Relaxed structures: Ca3La2

In Ca3La2, a fraction x of the Ca atoms was replaced by Mg. Every composition used one cell of 10 atoms with 6 of these sites, and the atoms and the lattice relaxed.

Ca3La2 (C2/m), relaxed in PBEsol:
{"group": "C2/m", "cell": {"a": 6.494, "b": 3.748, "c": 15.736, "beta": 98.04}, "sites": [["Ca", "2a", 0, 0, 0], ["Ca", "4i", 0.0987, 0.5, 0.7949], ["La", "4i", 0.1979, 0, 0.5914]]}

Ca3La2 (C2/m), relaxed in r2SCAN:
{"group": "C2/m", "cell": {"a": 6.657, "b": 3.84, "c": 16.171, "beta": 98.04}, "sites": [["Ca", "2a", 0, 0, 0], ["Ca", "4i", 0.0991, 0.5, 0.7966], ["La", "4i", 0.1975, 0, 0.5911]]}

Ca3La2 (C2/m), relaxed in HSE06:
{"group": "C2/m", "cell": {"a": 6.686, "b": 3.863, "c": 16.346, "beta": 97.85}, "sites": [["Ca", "2a", 0, 0, 0], ["Ca", "4i", 0.0991, 0.5, 0.7971], ["La", "4i", 0.1977, 0, 0.5915]]}

Ca3La2 (C2/m), relaxed in HISS:
{"group": "C2/m", "cell": {"a": 6.737, "b": 3.893, "c": 16.483, "beta": 97.83}, "sites": [["Ca", "2a", 0, 0, 0], ["Ca", "4i", 0.0992, 0.5, 0.7975], ["La", "4i", 0.1974, 0, 0.5916]]}

Ca5MgLa4 (P2/m), relaxed in r2SCAN:
{"group": "P2/m", "cell": {"a": 6.466, "b": 3.828, "c": 15.702, "beta": 96.47}, "sites": [["Ca", "1e", 0.5, 0.5, 0], ["Ca", "2m", 0.4035, 0, 0.2019], ["Ca", "2n", 0.0902, 0.5, 0.813], ["La", "2m", 0.1901, 0, 0.598], ["La", "2n", 0.3009, 0.5, 0.41], ["Mg", "1a", 0, 0, 0]]}

Ca5MgLa4 (P2/m), relaxed in HSE06:
{"group": "P2/m", "cell": {"a": 6.504, "b": 3.856, "c": 15.901, "beta": 96.42}, "sites": [["Ca", "1e", 0.5, 0.5, 0], ["Ca", "2m", 0.4037, 0, 0.2012], ["Ca", "2n", 0.0913, 0.5, 0.8125], ["La", "2m", 0.1939, 0, 0.5967], ["La", "2n", 0.3005, 0.5, 0.4086], ["Mg", "1a", 0, 0, 0]]}

Ca5MgLa4 (P2/m), relaxed in HISS:
{"group": "P2/m", "cell": {"a": 6.538, "b": 3.891, "c": 16.043, "beta": 96.0}, "sites": [["Ca", "1e", 0.5, 0.5, 0], ["Ca", "2m", 0.4041, 0, 0.201], ["Ca", "2n", 0.091, 0.5, 0.8132], ["La", "2m", 0.1937, 0, 0.5969], ["La", "2n", 0.3016, 0.5, 0.4085], ["Mg", "1a", 0, 0, 0]]}

Ca3Mg3La4 (P2/m), relaxed in HSE06 (doubtful: the cells may differ in a second way, such as a distortion that only some of them made, so their differences needn't come from the stated change):
{"group": "P2/m", "cell": {"a": 5.823, "b": 3.913, "c": 15.694, "beta": 99.81}, "sites": [["Ca", "1a", 0, 0, 0], ["Ca", "2m", 0.3895, 0, 0.8076], ["La", "2m", 0.1896, 0, 0.3628], ["La", "2n", 0.2845, 0.5, 0.5772], ["Mg", "1e", 0.5, 0.5, 0], ["Mg", "2n", 0.1073, 0.5, 0.1795]]}

Ca3Mg3La4 (P2/m), relaxed in HISS (doubtful: the cells may differ in a second way, such as a distortion that only some of them made, so their differences needn't come from the stated change):
{"group": "P2/m", "cell": {"a": 5.846, "b": 3.966, "c": 15.773, "beta": 99.97}, "sites": [["Ca", "1a", 0, 0, 0], ["Ca", "2m", 0.3939, 0, 0.8081], ["La", "2m", 0.186, 0, 0.362], ["La", "2n", 0.2859, 0.5, 0.5769], ["Mg", "1e", 0.5, 0.5, 0], ["Mg", "2n", 0.1025, 0.5, 0.179]]}

CaMg5La4 (P2/m), unstable to distortion according to a learned potential, relaxed in r2SCAN:
{"group": "P2/m", "cell": {"a": 6.072, "b": 3.542, "c": 14.41, "beta": 97.95}, "sites": [["Ca", "1e", 0.5, 0.5, 0], ["La", "2m", 0.1908, 0, 0.6274], ["La", "2n", 0.277, 0.5, 0.402], ["Mg", "1a", 0, 0, 0], ["Mg", "2m", 0.3658, 0, 0.1926], ["Mg", "2n", 0.0773, 0.5, 0.8224]]}

CaMg5La4 (P2/m), unstable to distortion according to a learned potential, relaxed in HSE06:
{"group": "P2/m", "cell": {"a": 6.186, "b": 3.685, "c": 14.116, "beta": 97.76}, "sites": [["Ca", "1e", 0.5, 0.5, 0], ["La", "2m", 0.2016, 0, 0.6264], ["La", "2n", 0.2927, 0.5, 0.4027], ["Mg", "1a", 0, 0, 0], ["Mg", "2m", 0.3594, 0, 0.1919], ["Mg", "2n", 0.0712, 0.5, 0.8206]]}

Mg3La2 (C2/m), relaxed in PBEsol (doubtful: the cells may differ in a second way, such as a distortion that only some of them made, so their differences needn't come from the stated change):
{"group": "C2/m", "cell": {"a": 5.827, "b": 3.341, "c": 14.267, "beta": 97.84}, "sites": [["La", "4i", 0.1272, 0, 0.3864], ["Mg", "2a", 0, 0, 0], ["Mg", "4i", 0.2284, 0.5, 0.18]]}

Mg3La2 (C2/m), relaxed in r2SCAN (doubtful: the cells may differ in a second way, such as a distortion that only some of them made, so their differences needn't come from the stated change):
{"group": "C2/m", "cell": {"a": 5.883, "b": 3.374, "c": 14.553, "beta": 97.55}, "sites": [["La", "4i", 0.1245, 0, 0.3834], ["Mg", "2a", 0, 0, 0], ["Mg", "4i", 0.2262, 0.5, 0.177]]}

Mg3La2 (C2/m), relaxed in HSE06 (doubtful: the cells may differ in a second way, such as a distortion that only some of them made, so their differences needn't come from the stated change):
{"group": "C2/m", "cell": {"a": 5.949, "b": 3.446, "c": 14.511, "beta": 97.8}, "sites": [["La", "4i", 0.1279, 0, 0.3842], ["Mg", "2a", 0, 0, 0], ["Mg", "4i", 0.2253, 0.5, 0.1778]]}

Mg3La2 (C2/m), relaxed in HISS (doubtful: the cells may differ in a second way, such as a distortion that only some of them made, so their differences needn't come from the stated change):
{"group": "C2/m", "cell": {"a": 5.995, "b": 3.471, "c": 14.569, "beta": 97.86}, "sites": [["La", "4i", 0.1285, 0, 0.384], ["Mg", "2a", 0, 0, 0], ["Mg", "4i", 0.2256, 0.5, 0.1776]]}
